Magnetic moments of MnIrNiSn7 (Fmm2)

The starting structure is that of OsIr2Sn7 (Fmm2), with the Ir on one of its sites replaced by Ni, and Os replaced by Mn.

Method
VASP relaxed the atoms and the lattice in PBE, with PBE PAW potentials (Mn_pv, Ni_pv, Sn_d, Ir), a 520 eV cutoff, Gaussian smearing of 0.1 eV and 4×4×4 k-points along the computed cell's own vectors. The spins are collinear and spin–orbit coupling is left out, so no moment has an orbital part. An atom's moment is the part within a sphere round it, so the atoms' moments needn't add up to the cell's. In a test, such moments on V to Ni lay typically 0.2 to 0.4 μB from measured ordered moments. In a test, a search of spin orders like the one below ended with antiparallel spins for three in four known antiferromagnets, and with parallel ones for seven in eight ferromagnets.

Computing times, on virtual CPUs of a shared server
Method | k-points | Work | Runs | Total CPU time
PBE (VASP) | 4×4×4 | 1 cell of 20 atoms, relaxed | 8 | 20 h
A total includes any relaxation, mostly from another method's geometry, and further runs for band edges, spin states, other properties or references, whose cells and meshes can differ.

The PBE formation energy is against the pure elements, each relaxed by the same method, and has no fitted corrections. In a test on known compounds, such values lay typically 0.05 eV per atom from measured enthalpies, and over 0.18 in one case of ten. It doesn't show whether the crystal is stable against other compounds.

Results
Property | Method and value
Net spin moment of the 20-atom cell | PBE gives 0.00 μB
Formation energy | PBE gives −0.076 eV/atom
Volume | PBE gives 21.07 Å³ per atom

In PBE the state given has antiparallel spins that cancel, and no gap or one of under 0.1 eV. Its spins started with sizes of 4 μB on Mn and 1.5 μB on Ni. The crystal was first relaxed from a start with parallel spins, and two other patterns of signs were then tried at that geometry. The lower lay 14 meV per atom of Mn or Ni below the first state, so it was relaxed in its turn and is the one given. The first had no atom with a moment of 0.1 μB or more, with a net moment of 0.00 μB for this cell. An order that wasn't tried may lie lower. The relaxation kept the symmetry of the atoms and their starting spins. Any distortions of under 0.02 Å were then averaged out.

Structure
The crystal is orthorhombic (Fmm2). Its 20-atom cell in POSCAR format:
MnIrNiSn7
1.0
0 6.6463 6.6781
4.7467 0 6.6781
4.7467 6.6463 0
Mn Ni Sn Ir
2 2 14 2
Direct
0.6501 0.0005 0.9995
0.0005 0.6501 0.3499
0.3483 0.6525 0.6517
0.6525 0.3483 0.3475
0.9959 0.6754 0.0041
0.3273 0.996 0.6727
0.9979 0.9954 0.3285
0.6715 0.3218 0.0021
0.996 0.3273 0.004
0.6754 0.9959 0.3246
0.9954 0.9979 0.6782
0.3218 0.6715 0.0046
0.2541 0.505 0.495
0.5051 0.7504 0.2496
0.2554 0.2554 0.2446
0.505 0.2541 0.7459
0.7504 0.5051 0.4949
0.7554 0.7554 0.7446
0.3419 0.9999 0.0001
0.9999 0.3419 0.6581

Spin moments in μB, in the same order of atoms:
PBE: 2.02 −2.02 0.00 0.00 0.00 0.00 0.02 −0.02 0.00 0.00 −0.02 0.02 0.02 −0.03 0.00 −0.02 0.03 0.00 −0.01 0.01